Orthorhombic Ba3Nb2SnO9 from first principles

Ba3Nb2SnO9 was built from Ba3Ti2SnO9 (Cmmm; itself made from BaTiO3 by substitution) by replacing Ti by Nb.

The geometry is from PBE (420 eV cutoff) under symmetry constraints. Values from the machine-learned potential SevenNet-l3i5 follow a separate relaxation.

Computing times, on virtual CPUs of a shared Intel Xeon (Granite Rapids) server
Method | k-points | One run
PBE | 6×6×8 | 74 s on 1 CPU
r2SCAN | 6×6×8 | 2 min on 1 CPU
SevenNet-l3i5 | n/a | 1 s on 1 CPU
One run is the wall time to compute the 15-atom cell from scratch, at fixed geometry with those k-points, plus any analysis of its bands, orbitals and charges, which differs between methods.

The density of states is a broadened average over interpolated bands, and can be 20% or more from the value at the Fermi level itself.

The crystal is orthorhombic (Cmmm). Its primitive cell in POSCAR format:
Ba3Nb2SnO9
1.0
2.9329 0 8.7922
2.9329 0 -8.7922
0 4.1346 0
O Nb Sn Ba
9 2 1 3
Direct
0 0 0.5
0.167 0.3358 0
0.3358 0.167 0
0.3317 0.6683 0.5
0.5 0 0
0.6642 0.833 0
0.6683 0.3317 0.5
0.833 0.6642 0
0 0.5 0
0.3303 0.6697 0
0.6697 0.3303 0
0 0 0
0.5 0.5 0.5
0.8342 0.1658 0.5
0.1658 0.8342 0.5

At 0 K, SevenNet-l3i5 finds no imaginary vibration in a supercell of 60 atoms.

Formation energy (eV/atom): PBE gives −2.595, SevenNet-l3i5 gives −2.556
Volume per atom (Å³): PBE gives 14.22, SevenNet-l3i5 gives 14.57
Bulk modulus (GPa): SevenNet-l3i5 gives 144
Density of states within 0.4 eV of E_F (states/eV per atom): PBE gives 0.24

It has no band gap in PBE.